Relaxed structures: Cs2SrV4O12

Hydrostatic pressure was applied to Cs2SrV4O12. The atoms and the lattice relaxed at each pressure.

Cs2SrV4O12 (P4/mmm), relaxed in PBEsol (VASP):
{"group": "P4/mmm", "cell": {"a": 7.901, "c": 5.581}, "sites": [["Cs", "2e", 0, 0.5, 0.5], ["O", "4l", 0, 0.2638, 0], ["O", "8r", 0.3071, 0.3071, 0.2426], ["Sr", "1d", 0.5, 0.5, 0.5], ["V", "4j", 0.2229, 0.2229, 0]]}

Cs2SrV4O12 (P4/mmm), relaxed in PBE (SIESTA):
{"group": "P4/mmm", "cell": {"a": 8.016, "c": 5.649}, "sites": [["Cs", "2e", 0, 0.5, 0.5], ["O", "4l", 0, 0.2628, 0], ["O", "8r", 0.3054, 0.3054, 0.2415], ["Sr", "1d", 0.5, 0.5, 0.5], ["V", "4j", 0.2218, 0.2218, 0]]}

Cs2SrV4O12 (P4/mmm), at 1.5 GPa, relaxed in PBEsol (VASP):
{"group": "P4/mmm", "cell": {"a": 7.839, "c": 5.52}, "sites": [["Cs", "2e", 0, 0.5, 0.5], ["O", "4l", 0, 0.2661, 0], ["O", "8r", 0.3081, 0.3081, 0.2452], ["Sr", "1d", 0.5, 0.5, 0.5], ["V", "4j", 0.2237, 0.2237, 0]]}

Cs2SrV4O12 (P4/mmm), at 1.5 GPa, relaxed in PBE (SIESTA):
{"group": "P4/mmm", "cell": {"a": 7.95, "c": 5.586}, "sites": [["Cs", "2e", 0, 0.5, 0.5], ["O", "4l", 0, 0.2652, 0], ["O", "8r", 0.3066, 0.3066, 0.244], ["Sr", "1d", 0.5, 0.5, 0.5], ["V", "4j", 0.2227, 0.2227, 0]]}

Cs2SrV4O12 (P4/mmm), at 3 GPa, relaxed in PBEsol (VASP):
{"group": "P4/mmm", "cell": {"a": 7.786, "c": 5.468}, "sites": [["Cs", "2e", 0, 0.5, 0.5], ["O", "4l", 0, 0.2681, 0], ["O", "8r", 0.3089, 0.3089, 0.2473], ["Sr", "1d", 0.5, 0.5, 0.5], ["V", "4j", 0.2244, 0.2244, 0]]}

Cs2SrV4O12 (P4/mmm), at 3 GPa, relaxed in PBE (SIESTA):
{"group": "P4/mmm", "cell": {"a": 7.891, "c": 5.531}, "sites": [["Cs", "2e", 0, 0.5, 0.5], ["O", "4l", 0, 0.2673, 0], ["O", "8r", 0.3075, 0.3075, 0.2462], ["Sr", "1d", 0.5, 0.5, 0.5], ["V", "4j", 0.2235, 0.2235, 0]]}

Cs2SrV4O12 (P4/mmm), at 6 GPa, relaxed in PBEsol (VASP):
{"group": "P4/mmm", "cell": {"a": 7.695, "c": 5.382}, "sites": [["Cs", "2e", 0, 0.5, 0.5], ["O", "4l", 0, 0.2719, 0], ["O", "8r", 0.3101, 0.3101, 0.2509], ["Sr", "1d", 0.5, 0.5, 0.5], ["V", "4j", 0.2253, 0.2253, 0]]}

Cs2SrV4O12 (P4/mmm), at 6 GPa, relaxed in PBE (SIESTA):
{"group": "P4/mmm", "cell": {"a": 7.793, "c": 5.442}, "sites": [["Cs", "2e", 0, 0.5, 0.5], ["O", "4l", 0, 0.2712, 0], ["O", "8r", 0.3089, 0.3089, 0.2499], ["Sr", "1d", 0.5, 0.5, 0.5], ["V", "4j", 0.2245, 0.2245, 0]]}
